Relaxed structures: Ge8S2Se5Te

A uniaxial stress strained Ge8S2Se5Te along [100]. Positive strain is tensile. Indices refer to the conventional cell of the ordered crystal (Pm). The atoms and the rest of the lattice relaxed, so that the only stress is the imposed one.

Ge8S2Se5Te (Pm), -2% uniaxial strain along [100], relaxed in rev-vdW-DF2 (VASP):
{"group": "Pm", "cell": {"a": 8.582, "b": 3.924, "c": 11.128, "beta": 90.38}, "sites": [["Ge", "1a", 0.3063, 0, 0.3609], ["Ge", "1a", 0.4363, 0, 0.8714], ["Ge", "1a", 0.7813, 0, 0.3655], ["Ge", "1a", 0.9448, 0, 0.8824], ["Ge", "1b", 0.0596, 0.5, 0.1155], ["Ge", "1b", 0.1981, 0.5, 0.6388], ["Ge", "1b", 0.5674, 0.5, 0.1243], ["Ge", "1b", 0.6952, 0.5, 0.6316], ["S", "1a", 0.7503, 0, 0.1489], ["S", "1b", 0.2525, 0.5, 0.8532], ["Se", "1a", 0.2606, 0, 0.1318], ["Se", "1a", 0.493, 0, 0.6422], ["Se", "1a", 0.996, 0, 0.6559], ["Se", "1b", 0.5069, 0.5, 0.353], ["Se", "1b", 0.7433, 0.5, 0.8619], ["Te", "1b", 0.0083, 0.5, 0.3627]]}

Ge8S2Se5Te (Pm), -1% uniaxial strain along [100], relaxed in rev-vdW-DF2 (VASP):
{"group": "Pm", "cell": {"a": 8.67, "b": 3.907, "c": 11.099, "beta": 90.38}, "sites": [["Ge", "1a", 0.3071, 0, 0.3624], ["Ge", "1a", 0.4355, 0, 0.8728], ["Ge", "1a", 0.782, 0, 0.3661], ["Ge", "1a", 0.9439, 0, 0.8832], ["Ge", "1b", 0.0607, 0.5, 0.1143], ["Ge", "1b", 0.1976, 0.5, 0.638], ["Ge", "1b", 0.5679, 0.5, 0.1231], ["Ge", "1b", 0.6942, 0.5, 0.6307], ["S", "1a", 0.7489, 0, 0.149], ["S", "1b", 0.2537, 0.5, 0.8529], ["Se", "1a", 0.2597, 0, 0.1327], ["Se", "1a", 0.4942, 0, 0.6432], ["Se", "1a", 0.9976, 0, 0.6563], ["Se", "1b", 0.5058, 0.5, 0.3524], ["Se", "1b", 0.7446, 0.5, 0.8613], ["Te", "1b", 0.0069, 0.5, 0.3617]]}

Ge8S2Se5Te (Pm), +1% uniaxial strain along [100], relaxed in rev-vdW-DF2 (VASP):
{"group": "Pm", "cell": {"a": 8.845, "b": 3.877, "c": 11.046, "beta": 90.42}, "sites": [["Ge", "1a", 0.3086, 0, 0.3651], ["Ge", "1a", 0.4349, 0, 0.8748], ["Ge", "1a", 0.7833, 0, 0.367], ["Ge", "1a", 0.9418, 0, 0.8851], ["Ge", "1b", 0.0636, 0.5, 0.1121], ["Ge", "1b", 0.1961, 0.5, 0.6368], ["Ge", "1b", 0.568, 0.5, 0.1211], ["Ge", "1b", 0.6924, 0.5, 0.6288], ["S", "1a", 0.7456, 0, 0.149], ["S", "1b", 0.2565, 0.5, 0.8523], ["Se", "1a", 0.0001, 0, 0.6576], ["Se", "1a", 0.2585, 0, 0.1343], ["Se", "1a", 0.4964, 0, 0.6446], ["Se", "1b", 0.5036, 0.5, 0.3513], ["Se", "1b", 0.7466, 0.5, 0.8603], ["Te", "1b", 0.004, 0.5, 0.3598]]}

Ge8S2Se5Te (Pm), +2% uniaxial strain along [100], relaxed in rev-vdW-DF2 (VASP):
{"group": "Pm", "cell": {"a": 8.933, "b": 3.863, "c": 11.017, "beta": 90.43}, "sites": [["Ge", "1a", 0.3096, 0, 0.3665], ["Ge", "1a", 0.4346, 0, 0.8759], ["Ge", "1a", 0.784, 0, 0.3675], ["Ge", "1a", 0.9406, 0, 0.8858], ["Ge", "1b", 0.0647, 0.5, 0.1111], ["Ge", "1b", 0.1957, 0.5, 0.6364], ["Ge", "1b", 0.5682, 0.5, 0.1202], ["Ge", "1b", 0.6912, 0.5, 0.6278], ["S", "1a", 0.7441, 0, 0.149], ["S", "1b", 0.2579, 0.5, 0.8522], ["Se", "1a", 0.0016, 0, 0.658], ["Se", "1a", 0.2577, 0, 0.1351], ["Se", "1a", 0.4972, 0, 0.6452], ["Se", "1b", 0.5028, 0.5, 0.3509], ["Se", "1b", 0.7474, 0.5, 0.8596], ["Te", "1b", 0.0026, 0.5, 0.3588]]}

Ge8S2Se5Te (Pm), +2% uniaxial strain along [100], other dimensions held, relaxed in rev-vdW-DF2 (VASP):
{"group": "Pm", "cell": {"a": 8.933, "b": 3.892, "c": 11.071, "beta": 90.42}, "sites": [["Ge", "1a", 0.3096, 0, 0.3649], ["Ge", "1a", 0.4346, 0, 0.8746], ["Ge", "1a", 0.7843, 0, 0.3663], ["Ge", "1a", 0.9403, 0, 0.8845], ["Ge", "1b", 0.0651, 0.5, 0.112], ["Ge", "1b", 0.1957, 0.5, 0.6377], ["Ge", "1b", 0.5681, 0.5, 0.1218], ["Ge", "1b", 0.6911, 0.5, 0.6293], ["S", "1a", 0.7437, 0, 0.1493], ["S", "1b", 0.2581, 0.5, 0.8521], ["Se", "1a", 0.0017, 0, 0.6581], ["Se", "1a", 0.2578, 0, 0.1348], ["Se", "1a", 0.4973, 0, 0.6453], ["Se", "1b", 0.5026, 0.5, 0.351], ["Se", "1b", 0.7473, 0.5, 0.8597], ["Te", "1b", 0.0028, 0.5, 0.3586]]}
